Relaxed structures: Co4Ni3Ag

In Co4Ni3Ag, every Co atom was replaced by Al or Ir. Each began in the structure of Co4Ni3Ag, and the atoms and the lattice relaxed within its symmetry.

Co4Ni3Ag (P-4m2), spin-polarized, relaxed in PBEsol (VASP):
{"group": "P-4m2", "cell": {"a": 3.561, "c": 7.03}, "sites": [["Ag", "1a", 0, 0, 0], ["Co", "1c", 0.5, 0.5, 0.5], ["Co", "1d", 0, 0, 0.5], ["Co", "2g", 0, 0.5, 0.7292], ["Ni", "1b", 0.5, 0.5, 0], ["Ni", "2g", 0, 0.5, 0.2658]]}

Ir4Ni3Ag (P-4m2), relaxed in PBEsol (VASP):
{"group": "P-4m2", "cell": {"a": 3.733, "c": 7.511}, "sites": [["Ag", "1a", 0, 0, 0], ["Ir", "1c", 0.5, 0.5, 0.5], ["Ir", "1d", 0, 0, 0.5], ["Ir", "2g", 0, 0.5, 0.7462], ["Ni", "1b", 0.5, 0.5, 0], ["Ni", "2g", 0, 0.5, 0.2537]]}

Ir4Ni3Ag (P-4m2), held on the lattice of Co4Ni3Ag, relaxed in r2SCAN (VASP):
{"group": "P-4m2", "cell": {"a": 3.62, "c": 7.01}, "sites": [["Ag", "1a", 0, 0, 0], ["Ir", "1c", 0.5, 0.5, 0.5], ["Ir", "1d", 0, 0, 0.5], ["Ir", "2g", 0, 0.5, 0.7537], ["Ni", "1b", 0.5, 0.5, 0], ["Ni", "2g", 0, 0.5, 0.247]]}

Ir4Ni3Ag (P-4m2), held on the lattice of Co4Ni3Ag, relaxed in PBEsol (VASP):
{"group": "P-4m2", "cell": {"a": 3.561, "c": 7.03}, "sites": [["Ag", "1a", 0, 0, 0], ["Ir", "1c", 0.5, 0.5, 0.5], ["Ir", "1d", 0, 0, 0.5], ["Ir", "2g", 0, 0.5, 0.7533], ["Ni", "1b", 0.5, 0.5, 0], ["Ni", "2g", 0, 0.5, 0.2465]]}
